Relaxed structures: RuO4

Hydrostatic pressure was applied to RuO4. The atoms and the lattice relaxed at each pressure.

RuO4 (C2/c), relaxed in r2SCAN+rVV10 (VASP):
{"group": "C2/c", "cell": {"a": 9.081, "b": 4.266, "c": 8.203, "beta": 116.64}, "sites": [["O", "8f", 0.1193, 0.0163, 0.4281], ["O", "8f", 0.1201, 0.4729, 0.1915], ["Ru", "4e", 0, 0.2447, 0.25]]}

RuO4 (C2/c), relaxed in vdW-DF-C09 (SIESTA):
{"group": "C2/c", "cell": {"a": 9.071, "b": 4.235, "c": 8.164, "beta": 116.68}, "sites": [["O", "8f", 0.1218, 0.01, 0.4315], ["O", "8f", 0.1218, 0.4764, 0.19], ["Ru", "4e", 0, 0.2434, 0.25]]}

RuO4 (C2/c), at 2 GPa, relaxed in r2SCAN+D3(BJ) (VASP):
{"group": "C2/c", "cell": {"a": 8.89, "b": 4.171, "c": 8.036, "beta": 116.7}, "sites": [["O", "8f", 0.1223, 0.0099, 0.4321], ["O", "8f", 0.1227, 0.4779, 0.19], ["Ru", "4e", 0, 0.2441, 0.25]]}

RuO4 (C2/c), at 2 GPa, relaxed in rev-vdW-DF2 (VASP):
{"group": "C2/c", "cell": {"a": 8.97, "b": 4.217, "c": 8.11, "beta": 116.7}, "sites": [["O", "8f", 0.1222, 0.0099, 0.4316], ["O", "8f", 0.1223, 0.4758, 0.1899], ["Ru", "4e", 0, 0.243, 0.25]]}

RuO4 (C2/c), at 2 GPa, relaxed in r2SCAN+rVV10 (VASP):
{"group": "C2/c", "cell": {"a": 8.851, "b": 4.146, "c": 7.995, "beta": 116.68}, "sites": [["O", "8f", 0.1226, 0.0092, 0.4325], ["O", "8f", 0.1229, 0.4788, 0.1897], ["Ru", "4e", 0, 0.2442, 0.25]]}

RuO4 (C2/c), at 2 GPa, relaxed in vdW-DF-C09 (SIESTA):
{"group": "C2/c", "cell": {"a": 8.863, "b": 4.117, "c": 7.964, "beta": 116.66}, "sites": [["O", "8f", 0.1245, 0.4837, 0.1883], ["O", "8f", 0.1247, 0.0043, 0.4359], ["Ru", "4e", 0, 0.2443, 0.25]]}

RuO4 (C2/c), at 4 GPa, relaxed in r2SCAN+D3(BJ) (VASP):
{"group": "C2/c", "cell": {"a": 8.743, "b": 4.087, "c": 7.89, "beta": 116.71}, "sites": [["O", "8f", 0.1244, 0.4827, 0.1886], ["O", "8f", 0.1245, 0.0053, 0.4352], ["Ru", "4e", 0, 0.2442, 0.25]]}

RuO4 (C2/c), at 4 GPa, relaxed in rev-vdW-DF2 (VASP):
{"group": "C2/c", "cell": {"a": 8.802, "b": 4.119, "c": 7.942, "beta": 116.71}, "sites": [["O", "8f", 0.1244, 0.4816, 0.1885], ["O", "8f", 0.1247, 0.0049, 0.4352], ["Ru", "4e", 0, 0.2434, 0.25]]}

RuO4 (C2/c), at 4 GPa, relaxed in r2SCAN+rVV10 (VASP):
{"group": "C2/c", "cell": {"a": 8.713, "b": 4.068, "c": 7.858, "beta": 116.7}, "sites": [["O", "8f", 0.1246, 0.4832, 0.1885], ["O", "8f", 0.1247, 0.0047, 0.4355], ["Ru", "4e", 0, 0.2442, 0.25]]}

RuO4 (C2/c), at 4 GPa, relaxed in vdW-DF-C09 (SIESTA):
{"group": "C2/c", "cell": {"a": 8.738, "b": 4.042, "c": 7.833, "beta": 116.7}, "sites": [["O", "8f", 0.1261, 0.4884, 0.6872], ["O", "8f", 0.1266, 0.0004, 0.9388], ["Ru", "4e", 0, 0.2447, 0.75]]}

RuO4 (C2/c), at 6 GPa, relaxed in r2SCAN+D3(BJ) (VASP):
{"group": "C2/c", "cell": {"a": 8.635, "b": 4.025, "c": 7.78, "beta": 116.71}, "sites": [["O", "8f", 0.1258, 0.4865, 0.1877], ["O", "8f", 0.1261, 0.002, 0.4376], ["Ru", "4e", 0, 0.2445, 0.25]]}

RuO4 (C2/c), at 6 GPa, relaxed in rev-vdW-DF2 (VASP):
{"group": "C2/c", "cell": {"a": 8.685, "b": 4.05, "c": 7.82, "beta": 116.71}, "sites": [["O", "8f", 0.1258, 0.4859, 0.1874], ["O", "8f", 0.1264, 0.0014, 0.4379], ["Ru", "4e", 0, 0.2439, 0.25]]}

RuO4 (C2/c), at 6 GPa, relaxed in r2SCAN+rVV10 (VASP):
{"group": "C2/c", "cell": {"a": 8.61, "b": 4.01, "c": 7.754, "beta": 116.71}, "sites": [["O", "8f", 0.1258, 0.4868, 0.1876], ["O", "8f", 0.1262, 0.0017, 0.4378], ["Ru", "4e", 0, 0.2445, 0.25]]}

RuO4 (C2/c), at 6 GPa, relaxed in vdW-DF-C09 (SIESTA):
{"group": "C2/c", "cell": {"a": 8.637, "b": 3.986, "c": 7.734, "beta": 116.67}, "sites": [["O", "8f", 0.1274, 0.4924, 0.6862], ["O", "8f", 0.128, 0.0022, 0.4409], ["Ru", "4e", 0, 0.2454, 0.75]]}

RuO4 (C2/c), at 8 GPa, relaxed in r2SCAN+D3(BJ) (VASP):
{"group": "C2/c", "cell": {"a": 8.549, "b": 3.975, "c": 7.691, "beta": 116.7}, "sites": [["O", "8f", 0.1268, 0.4899, 0.1868], ["O", "8f", 0.1274, 0.0005, 0.9395], ["Ru", "4e", 0, 0.2449, 0.25]]}

RuO4 (C2/c), at 8 GPa, relaxed in rev-vdW-DF2 (VASP):
{"group": "C2/c", "cell": {"a": 8.593, "b": 3.996, "c": 7.724, "beta": 116.71}, "sites": [["O", "8f", 0.127, 0.4897, 0.6865], ["O", "8f", 0.1277, 0.0013, 0.44], ["Ru", "4e", 0, 0.2445, 0.75]]}

RuO4 (C2/c), at 8 GPa, relaxed in r2SCAN+rVV10 (VASP):
{"group": "C2/c", "cell": {"a": 8.528, "b": 3.963, "c": 7.672, "beta": 116.7}, "sites": [["O", "8f", 0.1269, 0.4899, 0.1868], ["O", "8f", 0.1274, 0.0008, 0.9396], ["Ru", "4e", 0, 0.2448, 0.25]]}

RuO4 (C2/c), at 8 GPa, relaxed in vdW-DF-C09 (SIESTA):
{"group": "C2/c", "cell": {"a": 8.558, "b": 3.94, "c": 7.652, "beta": 116.68}, "sites": [["O", "8f", 0.1284, 0.495, 0.6855], ["O", "8f", 0.1292, 0.0051, 0.4428], ["Ru", "4e", 0, 0.2453, 0.75]]}
